Relaxed structures: Sc4Rh2CoPd

One point defect at a time was put into Sc4Rh2CoPd: Co-on-Pd antisite; B interstitial. The perfect cell has 32 atoms. Its lattice was held, and the atoms relaxed.

Sc4Rh2CoPd (R-3m), relaxed in PBEsol:
{"group": "R-3m", "cell": {"a": 4.501, "c": 22.008}, "sites": [["Co", "3a", 0, 0, 0], ["Pd", "3b", 0, 0, 0.5], ["Rh", "6c", 0, 0, 0.2499], ["Sc", "6c", 0, 0, 0.1217], ["Sc", "6c", 0, 0, 0.3721]]}

Sc4Rh2CoPd (R-3m), relaxed in r2SCAN+rVV10:
{"group": "R-3m", "cell": {"a": 4.521, "c": 22.116}, "sites": [["Co", "3a", 0, 0, 0], ["Pd", "3b", 0, 0, 0.5], ["Rh", "6c", 0, 0, 0.2501], ["Sc", "6c", 0, 0, 0.1218], ["Sc", "6c", 0, 0, 0.3722]]}

A neutral Co-on-Pd antisite in Sc4Rh2CoPd (R-3m), 32-atom cell, spin-polarized, relaxed in r2SCAN:
{"group": "R-3m", "cell": {"a": 9.074, "c": 22.192}, "sites": [["Co", "3a", 0, 0, 0], ["Co", "3b", 0, 0, 0.5], ["Co", "9d", 0, 0.5, 0.5], ["Pd", "9e", 0, 0.5, 0], ["Rh", "6c", 0, 0, 0.25], ["Rh", "18h", 0.0001, 0.5001, 0.2501], ["Sc", "6c", 0, 0, 0.1254], ["Sc", "6c", 0, 0, 0.3772], ["Sc", "18h", 0.0007, 0.5004, 0.8728], ["Sc", "18h", 0.0056, 0.5028, 0.6234]]}

A neutral Co-on-Pd antisite in Sc4Rh2CoPd (R-3m), 32-atom cell, spin-polarized, relaxed in PBEsol:
{"group": "R-3m", "cell": {"a": 9.002, "c": 22.008}, "sites": [["Co", "3a", 0, 0, 0], ["Co", "3b", 0, 0, 0.5], ["Co", "9d", 0, 0.5, 0.5], ["Pd", "9e", 0, 0.5, 0], ["Rh", "6c", 0, 0, 0.2502], ["Rh", "18h", 0.0001, 0.5001, 0.25], ["Sc", "6c", 0, 0, 0.1259], ["Sc", "6c", 0, 0, 0.3778], ["Sc", "18h", 0.0022, 0.5011, 0.8724], ["Sc", "18h", 0.0063, 0.5032, 0.6227]]}

A neutral Co-on-Pd antisite in Sc4Rh2CoPd (R-3m), 32-atom cell, spin-polarized, relaxed in r2SCAN+rVV10:
{"group": "R-3m", "cell": {"a": 9.042, "c": 22.116}, "sites": [["Co", "3a", 0, 0, 0], ["Co", "3b", 0, 0, 0.5], ["Co", "9d", 0, 0.5, 0.5], ["Pd", "9e", 0, 0.5, 0], ["Rh", "6c", 0, 0, 0.2501], ["Rh", "18h", 0.0002, 0.5001, 0.2501], ["Sc", "6c", 0, 0, 0.1254], ["Sc", "6c", 0, 0, 0.3772], ["Sc", "18h", 0.0008, 0.5004, 0.8728], ["Sc", "18h", 0.0056, 0.5028, 0.6234]]}

A neutral B interstitial in Sc4Rh2CoPd (R-3m), 32-atom cell, relaxed in r2SCAN:
33
Lattice="0 -5.2389 -7.3975 -4.537 2.6194 -7.3975 4.537 2.6194 -7.3975" pbc="T T T"
Sc -0.045 0.026 -19.424
Pd 2.222 -1.283 -18.472
Rh -0.032 0.018 -16.617
Sc 2.206 -1.274 -15.624
Sc -2.254 -1.202 -15.625
Sc -0.086 2.553 -15.625
Co -0.024 -2.606 -14.772
Co 2.245 1.324 -14.772
Co 4.31 -2.489 -14.607
Sc -0.02 0.012 -13.885
Rh -2.308 -1.29 -12.917
Rh 2.223 -1.284 -12.912
Rh -0.037 2.644 -12.917
Sc -0.02 -2.578 -12.072
Sc -2.278 1.315 -12.088
Sc 2.222 1.306 -12.072
Pd 2.24 -3.919 -11.071
Pd -0.01 0.006 -11.081
Pd 4.514 0.02 -11.071
Sc -2.284 -1.321 -10.091
Sc 2.225 -1.284 -10.099
Sc 0.002 2.639 -10.091
Rh -2.133 1.231 -9.337
Rh -0.039 -2.6 -9.209
Rh 2.232 1.334 -9.209
B -3.526 2.036 -8.253
Sc 0.012 -0.007 -8.245
Co 2.236 -1.291 -7.367
Sc -0.044 -2.581 -6.49
Sc 2.213 1.328 -6.49
Sc -2.234 1.29 -6.436
Rh -0.017 0.01 -5.534
Sc -0.101 0.058 -2.796

A neutral B interstitial in Sc4Rh2CoPd (R-3m), 32-atom cell, relaxed in PBEsol:
33
Lattice="0 -5.1975 -7.3361 -4.5011 2.5987 -7.3361 4.5011 2.5987 -7.3361" pbc="T T T"
Sc -0.043 0.025 -19.262
Pd 2.207 -1.274 -18.319
Rh -0.031 0.018 -16.486
Sc 2.187 -1.263 -15.496
Sc -2.237 -1.198 -15.493
Sc -0.081 2.536 -15.493
Co -0.024 -2.584 -14.647
Co 2.226 1.313 -14.647
Co 4.253 -2.456 -14.47
Sc -0.019 0.011 -13.773
Rh -2.288 -1.282 -12.804
Rh 2.205 -1.273 -12.796
Rh -0.034 2.623 -12.804
Sc -0.019 -2.561 -11.973
Sc -2.26 1.305 -11.995
Sc 2.208 1.297 -11.973
Pd 2.223 -3.89 -10.979
Pd -0.01 0.006 -10.989
Pd 4.48 0.02 -10.979
Sc -2.267 -1.312 -10.006
Sc 2.209 -1.275 -10.011
Sc 0.002 2.619 -10.006
Rh -2.114 1.221 -9.278
Rh -0.037 -2.581 -9.141
Rh 2.217 1.323 -9.141
Sc 0.009 -0.005 -8.176
B -3.502 2.022 -8.177
Co 2.219 -1.281 -7.309
Sc -0.042 -2.558 -6.439
Sc -2.216 1.279 -6.388
Sc 2.194 1.316 -6.439
Rh -0.015 0.009 -5.483
Sc -0.095 0.055 -2.767

A neutral B interstitial in Sc4Rh2CoPd (R-3m), 32-atom cell, relaxed in r2SCAN+rVV10:
33
Lattice="0 -5.2207 -7.372 -4.5212 2.6103 -7.372 4.5212 2.6103 -7.372" pbc="T T T"
Sc -0.045 0.026 -19.356
Pd 2.214 -1.278 -18.409
Rh -0.031 0.018 -16.562
Sc 2.198 -1.269 -15.572
Sc -2.246 -1.199 -15.572
Sc -0.085 2.544 -15.572
Co -0.024 -2.598 -14.722
Co 2.237 1.32 -14.722
Co 4.29 -2.477 -14.551
Sc -0.02 0.012 -13.837
Rh -2.301 -1.286 -12.872
Rh 2.215 -1.279 -12.864
Rh -0.037 2.635 -12.872
Sc -0.02 -2.569 -12.03
Sc -2.27 1.311 -12.047
Sc 2.215 1.302 -12.03
Pd 2.232 -3.906 -11.032
Pd -0.01 0.005 -11.043
Pd 4.499 0.02 -11.032
Sc -2.276 -1.317 -10.057
Sc 2.217 -1.28 -10.064
Sc 0.003 2.63 -10.057
Rh -2.125 1.227 -9.308
Rh -0.039 -2.592 -9.179
Rh 2.226 1.329 -9.179
Sc 0.012 -0.007 -8.217
B -3.517 2.03 -8.222
Co 2.229 -1.287 -7.342
Sc -0.044 -2.571 -6.467
Sc 2.205 1.323 -6.467
Sc -2.226 1.285 -6.415
Rh -0.016 0.009 -5.514
Sc -0.099 0.057 -2.787
